Relaxed structures: TaNb2N3

In TaNb2N3, every Ta atom was replaced by V, Zr or Mo. Each began in the structure of TaNb2N3, and the atoms and the lattice relaxed within its symmetry.

VNb2N3 (Immm), spin-polarized, unstable to distortion according to a learned potential, relaxed in PBE (VASP):
{"group": "Immm", "cell": {"a": 3.063, "b": 4.353, "c": 9.199}, "sites": [["N", "2a", 0, 0, 0], ["N", "4i", 0, 0, 0.3442], ["Nb", "4j", 0, 0.5, 0.3301], ["V", "2d", 0, 0.5, 0]]}

ZrNb2N3 (Immm), unstable to distortion according to a learned potential, relaxed in PBE (VASP):
{"group": "Immm", "cell": {"a": 3.144, "b": 4.47, "c": 9.606}, "sites": [["N", "2a", 0, 0, 0], ["N", "4i", 0, 0, 0.336], ["Nb", "4j", 0, 0.5, 0.3245], ["Zr", "2d", 0, 0.5, 0]]}

ZrNb2N3 (Immm), held on the lattice of TaNb2N3, relaxed in PBE (VASP):
{"group": "Immm", "cell": {"a": 3.123, "b": 4.415, "c": 9.407}, "sites": [["N", "2a", 0, 0, 0], ["N", "4i", 0, 0, 0.3348], ["Nb", "4j", 0, 0.5, 0.3266], ["Zr", "2d", 0, 0.5, 0]]}
